Relaxed structures: La2Fe2Al2C

In La2Fe2Al2C, every Fe atom was replaced by Mn or Mo. Each began in the structure of La2Fe2Al2C, and the atoms and the lattice relaxed within its symmetry.

La2Fe2Al2C (C2/m), relaxed in PBEsol (VASP):
{"group": "C2/m", "cell": {"a": 10.837, "b": 4.183, "c": 7.372, "beta": 130.59}, "sites": [["Al", "4i", 0.1698, 0, 0.5992], ["C", "2a", 0, 0, 0], ["Fe", "4i", 0.1896, 0, 0.2945], ["La", "4i", 0.059, 0.5, 0.8293]]}

La2Mn2Al2C (C2/m), spin-polarized, relaxed in PBEsol (VASP):
{"group": "C2/m", "cell": {"a": 11.256, "b": 4.149, "c": 7.47, "beta": 130.91}, "sites": [["Al", "4i", 0.1594, 0, 0.7183], ["C", "2a", 0, 0, 0], ["La", "4i", 0.0584, 0.5, 0.2845], ["Mn", "4i", 0.1918, 0, 0.0792]]}

La2Mo2Al2C (C2/m), relaxed in PBEsol (VASP):
{"group": "C2/m", "cell": {"a": 11.53, "b": 3.722, "c": 7.889, "beta": 124.03}, "sites": [["Al", "4i", 0.1304, 0, 0.6693], ["C", "2a", 0, 0, 0], ["La", "4i", 0.0753, 0.5, 0.2826], ["Mo", "4i", 0.1991, 0, 0.0624]]}

La2Mo2Al2C (C2/m), held on the lattice of La2Fe2Al2C, relaxed in r2SCAN (VASP):
{"group": "C2/m", "cell": {"a": 11.32, "b": 4.169, "c": 7.446, "beta": 130.66}, "sites": [["Al", "4i", 0.1427, 0, 0.607], ["C", "2a", 0, 0, 0], ["La", "4i", 0.0717, 0.5, 0.8472], ["Mo", "4i", 0.2027, 0, 0.3288]]}

La2Mo2Al2C (C2/m), held on the lattice of La2Fe2Al2C, relaxed in PBEsol (VASP):
{"group": "C2/m", "cell": {"a": 10.837, "b": 4.183, "c": 7.372, "beta": 130.58}, "sites": [["Al", "4i", 0.1475, 0, 0.6171], ["C", "2a", 0, 0, 0], ["La", "4i", 0.0689, 0.5, 0.8438], ["Mo", "4i", 0.2039, 0, 0.3304]]}
